Relaxed structures: Li2Al2SeTe3

In Li2Al2SeTe3, a fraction x of the Al atoms was replaced by Ga. Every composition used one cell of 8 atoms with 2 of these sites, and the atoms and the lattice relaxed.

Li2Al2SeTe3 (C2), relaxed in PBEsol (GPAW):
{"group": "C2", "cell": {"a": 12.88, "b": 6.294, "c": 6.18, "beta": 117.3}, "sites": [["Al", "4c", 0.1219, 0.4765, 0.382], ["Li", "4c", 0.1138, 0.0047, 0.8474], ["Se", "2b", 0, 0.2638, 0.5], ["Te", "2a", 0, 0.7135, 0], ["Te", "4c", 0.2496, 0.7319, 0.7403]]}

Li2Al2SeTe3 (C2), relaxed in AM05 (VASP):
{"group": "C2", "cell": {"a": 12.947, "b": 6.328, "c": 6.222, "beta": 117.3}, "sites": [["Al", "4c", 0.1215, 0.4764, 0.3818], ["Li", "4c", 0.1145, 0.005, 0.8481], ["Se", "2b", 0, 0.2657, 0.5], ["Te", "2a", 0, 0.7111, 0], ["Te", "4c", 0.2495, 0.7319, 0.737]]}

Li2AlGaSeTe3 (P1), relaxed in AM05 (VASP):
8
Lattice="6.4737 -3.1581 -0.1366 6.4766 3.1642 -0.1362 -2.7275 -0.0009 5.5795" pbc="T T T"
Te 6.453 1.34 -0.136
Li 11.052 0.044 0.612
Te 2.542 1.468 1.393
Ga 7.028 -0.139 1.958
Se 5.106 -1.487 2.652
Al 3.219 -0.153 3.344
Te 7.699 1.471 3.916
Li -0.843 0.028 4.698

Li2AlGaSeTe3 (P1), relaxed in r2SCAN (GPAW):
8
Lattice="6.4867 -3.1555 -0.1428 6.4897 3.162 -0.1432 -2.7387 -0.0017 5.5817" pbc="T T T"
Te 6.468 1.338 -0.143
Li 11.069 0.039 0.6
Te 2.537 1.467 1.397
Ga 7.041 -0.135 1.95
Se 5.111 -1.482 2.646
Al 3.224 -0.155 3.341
Te 7.715 1.471 3.902
Li -0.844 0.027 4.699

Li2AlGaSeTe3 (P1), relaxed in HSE06 (VASP):
8
Lattice="6.4974 -3.1419 -0.1217 6.5003 3.1479 -0.1217 -2.7253 -0.0013 5.559" pbc="T T T"
Li 11.087 0.038 0.636
Te 2.551 1.455 1.393
Ga 7.055 -0.138 1.969
Se 5.126 -1.483 2.658
Al 3.24 -0.153 3.343
Te 7.739 1.467 3.927
Li -0.826 0.027 4.683
Te 3.756 1.341 5.433

Li2Ga2SeTe3 (C2), relaxed in AM05 (VASP):
{"group": "C2", "cell": {"a": 12.966, "b": 6.313, "c": 6.194, "beta": 117.15}, "sites": [["Ga", "4c", 0.1228, 0.4767, 0.3818], ["Li", "4c", 0.1135, 0.0055, 0.8468], ["Se", "2b", 0, 0.2632, 0.5], ["Te", "2a", 0, 0.7118, 0], ["Te", "4c", 0.2491, 0.732, 0.7395]]}

Li2Ga2SeTe3 (C2), relaxed in HSE06 (VASP):
{"group": "C2", "cell": {"a": 13.033, "b": 6.285, "c": 6.183, "beta": 117.11}, "sites": [["Ga", "4c", 0.1225, 0.4767, 0.3816], ["Li", "4c", 0.1142, 0.0049, 0.8465], ["Se", "2b", 0, 0.2623, 0.5], ["Te", "2a", 0, 0.714, 0], ["Te", "4c", 0.2495, 0.732, 0.7403]]}
